Relaxed structures: Pb3S2Se

Films of Pb3S2Se with (11-20) faces were cut to different thicknesses. Each has the bulk's composition, and bare surfaces. Indices refer to the conventional cell of the ordered crystal (P-3m1). On the cubic axes of the simpler crystal in which S and Se aren't told apart, (11-20) is of the type {110}. The in-plane lattice was held at the bulk's, and all atoms relaxed.

Pb3S2Se (P-3m1), relaxed in LDA (GPAW):
{"group": "P-3m1", "cell": {"a": 4.173, "c": 10.214}, "sites": [["Pb", "1a", 0, 0, 0], ["Pb", "2d", "1/3", "2/3", 0.3247], ["S", "2d", "1/3", "2/3", 0.8375], ["Se", "1b", 0, 0, 0.5]]}

The (11-20) surface of Pb3S2Se (P-3m1), 4.2 Å film, relaxed in LDA (GPAW):
12
Lattice="10.2147 0 0 0 7.2278 0 0 0 15.0924" pbc="T T F"
Pb 6.851 1.109 6.536
Pb 0 3.614 6.493
Pb 3.364 6.119 6.536
Se 5.107 3.614 6.689
S 1.674 1.245 6.924
S 8.541 5.983 6.924
S 8.541 2.369 8.168
S 1.674 4.859 8.168
Se 5.107 0 8.403
Pb 0 0 8.599
Pb 3.364 2.505 8.557
Pb 6.851 4.723 8.557

The (11-20) surface of Pb3S2Se (P-3m1), 6.3 Å film, relaxed in LDA (GPAW):
18
Lattice="10.2147 0 0 0 7.2278 0 0 0 17.1848" pbc="T T F"
Se 5.107 3.614 6.522
Pb 6.939 1.152 6.594
Pb 0 3.614 6.638
Pb 3.276 6.076 6.594
S 1.694 1.22 6.676
S 8.521 6.008 6.676
Pb 0 0 8.592
Se 5.107 0 8.592
S 8.556 2.405 8.592
Pb 3.396 2.451 8.592
S 1.658 4.823 8.592
Pb 6.819 4.777 8.592
S 1.694 1.22 10.509
Pb 0 3.614 10.547
S 8.521 6.008 10.509
Pb 6.939 1.152 10.591
Pb 3.276 6.076 10.591
Se 5.107 3.614 10.663

The (11-20) surface of Pb3S2Se (P-3m1), 8.4 Å film, relaxed in LDA (GPAW):
24
Lattice="10.2147 0 0 0 7.2278 0 0 0 19.2771" pbc="T T F"
Pb 6.911 1.155 6.491
Pb 0 3.614 6.532
Pb 3.304 6.072 6.491
Se 5.107 3.614 6.57
S 1.652 1.216 6.769
S 8.563 6.012 6.769
Se 5.107 0 8.314
S 8.532 2.384 8.258
S 1.682 4.844 8.258
Pb 0 0 8.529
Pb 3.363 2.459 8.459
Pb 6.852 4.769 8.459
Pb 0 3.614 10.748
Pb 6.852 1.155 10.818
Pb 3.363 6.073 10.818
S 1.682 1.23 11.019
Se 5.107 3.614 10.963
S 8.532 5.998 11.019
S 8.563 2.398 12.508
S 1.652 4.83 12.508
Pb 0 0 12.745
Se 5.107 0 12.707
Pb 3.304 2.459 12.786
Pb 6.911 4.769 12.786
